Relaxed structures: RhIn2

The crystal structure of RhIn2 was changed from Fm-3m to Cmce or Pnma. The composition was held, and the atoms and the lattice relaxed within each structure's symmetry.

RhIn2 (Fm-3m), relaxed in BEEF-vdW (VASP):
{"group": "Fm-3m", "cell": {"a": 6.442}, "sites": [["In", "8c", 0.25, 0.25, 0.25], ["Rh", "4a", 0, 0, 0]]}

RhIn2 (Fm-3m), relaxed in r2SCAN+D3(BJ)-ATM (our DFT code):
{"group": "Fm-3m", "cell": {"a": 6.301}, "sites": [["In", "8c", 0.25, 0.25, 0.25], ["Rh", "4a", 0, 0, 0]]}

RhIn2 (started in Fmmm), relaxed in PBEsol (our DFT code) (doubtful: it relaxed to a cell whose proportions differ from the given one's by over 8%):
{"group": "I4/mmm", "cell": {"a": 4.425, "c": 12.73}, "sites": [["In", "4c", 0, 0.5, 0], ["In", "4d", 0, 0.5, 0.25], ["Rh", "4e", 0, 0, 0.119]]}

RhIn2 (Pnma), relaxed in PBEsol (our DFT code) (doubtful: it relaxed to a cell whose proportions differ from the given one's by over 8%):
{"group": "Pnma", "cell": {"a": 6.28, "b": 3.964, "c": 9.209}, "sites": [["In", "4c", 0.0236, 0.75, 0.6804], ["In", "4c", 0.1685, 0.75, 0.0411], ["Rh", "4c", 0.2259, 0.25, 0.8301]]}

RhIn2 (Pnma), relaxed in BEEF-vdW (VASP):
{"group": "Pnma", "cell": {"a": 6.724, "b": 3.869, "c": 9.552}, "sites": [["In", "4c", 0.0111, 0.75, 0.6815], ["In", "4c", 0.1686, 0.75, 0.0463], ["Rh", "4c", 0.2163, 0.25, 0.8311]]}

RhIn2 (Pnma), relaxed in r2SCAN+D3(BJ)-ATM (our DFT code):
{"group": "Pnma", "cell": {"a": 6.446, "b": 3.866, "c": 9.328}, "sites": [["In", "4c", 0.016, 0.75, 0.6807], ["In", "4c", 0.1688, 0.75, 0.0436], ["Rh", "4c", 0.2195, 0.25, 0.83]]}

RhIn2 (Pnma), relaxed in HSE06 (our DFT code):
{"group": "Pnma", "cell": {"a": 6.576, "b": 3.794, "c": 9.414}, "sites": [["In", "4c", 0.0078, 0.75, 0.6848], ["In", "4c", 0.17, 0.75, 0.0457], ["Rh", "4c", 0.2147, 0.25, 0.8297]]}
